Relaxed structures: GaAlP2

In GaAlP2, a fraction x of the P atoms was replaced by Sb. Every composition used one cell of 12 atoms with 6 of these sites, and the atoms and the lattice relaxed.

GaAlSbP (Cm), relaxed in PBEsol (VASP):
{"group": "Cm", "cell": {"a": 13.577, "b": 4.095, "c": 11.589, "beta": 115.21}, "sites": [["Al", "2a", 0.1788, 0.5, 0.8343], ["Al", "2a", 0.4825, 0.5, 0.479], ["Al", "2a", 0.4886, 0.5, 0.0075], ["Ga", "2a", 0.1698, 0.5, 0.3134], ["Ga", "2a", 0.3334, 0, 0.6856], ["Ga", "2a", 0.3465, 0, 0.1784], ["P", "2a", 0.3318, 0.5, 0.2807], ["P", "2a", 0.3376, 0.5, 0.8008], ["P", "2a", 0.4984, 0, 0.1255], ["Sb", "2a", 0.1675, 0, 0.4532], ["Sb", "2a", 0.1678, 0, 0.9673], ["Sb", "2a", 0.4974, 0, 0.6242]]}

GaAlSb2 (Cm), relaxed in PBEsol (VASP):
{"group": "Cm", "cell": {"a": 14.403, "b": 4.345, "c": 12.275, "beta": 115.22}, "sites": [["Al", "2a", 0.0003, 0, 0.5005], ["Al", "2a", 0.3329, 0, 0.1664], ["Al", "2a", 0.4999, 0.5, 0.9994], ["Ga", "2a", 0.1667, 0.5, 0.8325], ["Ga", "2a", 0.167, 0.5, 0.3343], ["Ga", "2a", 0.3331, 0, 0.6667], ["Sb", "2a", 0.0003, 0.5, 0.8736], ["Sb", "2a", 0.0006, 0.5, 0.3749], ["Sb", "2a", 0.1665, 0, 0.2099], ["Sb", "2a", 0.1676, 0, 0.7093], ["Sb", "2a", 0.3322, 0.5, 0.0404], ["Sb", "2a", 0.3327, 0.5, 0.5423]]}
